Y2HgZrO6 (P21/c)

Y2HgZrO6 was derived from Y2CdZrO6 (P21/c; itself made from LaScO3 by substitution) by replacing Cd by Hg.

PBE: plane-wave DFT (Quantum ESPRESSO), gave the structure
HSE06@PBE: hybrid DFT (GPAW), at the PBE geometry
MACE-MPA-0+D3(BJ): machine-learned potential, relaxed for itself

Computing times, on virtual CPUs of a shared server
Method | k-points | One run
PBE (Quantum ESPRESSO) | 2×4×4 | 2.5 min on 8 CPUs
HSE06@PBE (GPAW) | 1×2×2 | not given
MACE-MPA-0+D3(BJ) | n/a | under 1 s on 1 CPU
One run is the wall time to compute the 20-atom cell from scratch, at fixed geometry with those k-points, plus any analysis of its bands, orbitals and charges, which differs between methods.

Spin-orbit coupling is left out of the properties listed below, though the crystal holds Hg.

The crystal is monoclinic (P21/c). Its primitive cell in POSCAR format:
Y2HgZrO6
1.0
10.0647 0 0.2483
0 -5.263 0
-0.0336 0 -5.7548
O Y Zr Hg
12 4 2 2
Direct
0.3198 0.8275 0.5702
0.6802 0.3275 0.9298
0.3198 0.6725 0.0702
0.6802 0.1725 0.4298
0.8721 0.7475 0.351
0.1279 0.2475 0.149
0.5843 0.7932 0.792
0.4157 0.2932 0.708
0.1279 0.2525 0.649
0.8721 0.7525 0.851
0.4157 0.2068 0.208
0.5843 0.7068 0.292
0.2674 0.0424 0.9106
0.7326 0.5424 0.5894
0.2674 0.4576 0.4106
0.7326 0.9576 0.0894
0.5 0.5 0
0.5 0 0.5
0 0 0.5
0 0.5 0

Property | PBE | HSE06@PBE | MACE-MPA-0+D3(BJ)
Band gap (eV) | 2.44 | 3.86 | n/a
Formation energy (eV/atom) | −2.796 | n/a | −2.960
Volume per atom (Å³) | 15.24 | n/a | 14.70
Bulk modulus (GPa) | n/a | n/a | 72

In PBE the gap is nearly direct; the valence edge is mainly O p.

At 0 K, MACE-MPA-0+D3(BJ) finds no imaginary vibration in a supercell of 80 atoms.